Crystal record: MnFe2V2O8 (Cmce)

The starting structure is that of Mn3V2O8 (Cmce), with the Mn on one of its sites replaced by Fe.

VASP relaxed the atoms and the lattice in PBE+U, with PBE PAW potentials (O, V_pv, Mn_pv, Fe_pv), a 520 eV cutoff, Gaussian smearing of 0.05 eV, U = 3.25 eV on V d, U = 3.9 eV on Mn d, U = 5.3 eV on Fe d and 4×4×3 k-points along the computed cell's own vectors. r2SCAN was run once at that geometry, with no U, from the same starting spins. The spins are collinear and spin–orbit coupling is left out, so no moment has an orbital part. An atom's moment is the part within a sphere round it, so the atoms' moments needn't add up to the cell's. In a test, such moments on V to Ni lay typically 0.2 to 0.4 μB from measured ordered moments. In a test, a search of spin orders like the one below ended with antiparallel spins for three in four known antiferromagnets, and with parallel ones for seven in eight ferromagnets.

Computing times, on virtual CPUs of a shared Intel Xeon server
Method | k-points | Work | Runs | Total CPU time
PBE+U (VASP) | 4×4×3 | 1 cell of 26 atoms, relaxed | 11 | 31 h
r2SCAN (VASP) | 4×4×3 | 1 cell of 26 atoms, fixed geometry | 1 | 2.2 h
A total includes any relaxation, mostly from another method's geometry, and further runs for band edges, spin states, other properties or references, whose cells and meshes can differ.

The PBE+U formation energy is against the pure elements, each relaxed by the same method but with no U on V, Mn or Fe. It includes the fitted corrections of Wang et al. (2021) that the Materials Project uses: −0.687 eV for each O, −1.700 eV for each V, −1.668 eV for each Mn and −2.256 eV for each Fe. In a test on known compounds, such values lay typically 0.05 eV per atom from measured enthalpies, and over 0.18 in one case of ten. It doesn't show whether the crystal is stable against other compounds.

The crystal is orthorhombic (Cmce). Its 26-atom cell in POSCAR format:
MnFe2V2O8
1.0
3.1333 -5.9527 0
3.1333 5.9527 0
0 0 8.4826
O V Mn Fe
16 4 2 4
Direct
0.3444 0.1078 0.496
0.1078 0.3444 0.504
0.1556 0.3922 0.996
0.3922 0.1556 0.004
0.6556 0.8922 0.504
0.8922 0.6556 0.496
0.8444 0.6078 0.004
0.6078 0.8444 0.996
0.5038 0.4962 0.7516
0.4962 0.5038 0.2484
0.7473 0.2527 0.777
0.2527 0.7473 0.223
0.7527 0.2473 0.277
0.9962 0.0038 0.2516
0.0038 0.9962 0.7484
0.2473 0.7527 0.723
0.1227 0.8773 0.6159
0.8773 0.1227 0.3841
0.3773 0.6227 0.1159
0.6227 0.3773 0.8841
0.5 0.5 0.5
0 0 0
0.3844 0.1156 0.25
0.1156 0.3844 0.75
0.8844 0.6156 0.25
0.6156 0.8844 0.75

Spin moments in μB, in the same order of atoms:
PBE+U: 0.01 0.01 0.01 0.01 0.01 0.01 0.01 0.01 0.01 0.01 0.01 0.01 0.01 0.01 0.01 0.01 0.02 0.02 0.02 0.02 −4.57 −4.57 3.72 3.72 3.72 3.72
r2SCAN: 0.04 0.04 0.04 0.04 0.04 0.04 0.04 0.04 0.04 0.04 0.06 0.06 0.06 0.04 0.04 0.06 −0.09 −0.09 −0.09 −0.09 −4.45 −4.45 3.64 3.64 3.64 3.64

Property | Method and value
Net spin moment of the 26-atom cell | PBE+U gives 6.00 μB, r2SCAN gives 6.00 μB
Formation energy | PBE+U gives −2.114 eV/atom
Volume | PBE+U gives 12.17 Å³ per atom

In PBE+U the state given has antiparallel spins that don't cancel, and a gap at the computed k-points. Its spins started with sizes of 5 μB on Mn and 5 μB on Fe. The crystal was first relaxed from a start with parallel spins, and two other patterns of signs were then tried at that geometry. The lower lay 9 meV per atom of Fe or Mn below the first state, so it was relaxed in its turn and is the one given. The first had parallel spins, with a net moment of 26.00 μB for this cell. So small a difference leaves the true order open. The relaxation kept the symmetry of the atoms and their starting spins. Any distortions of under 0.02 Å were then averaged out.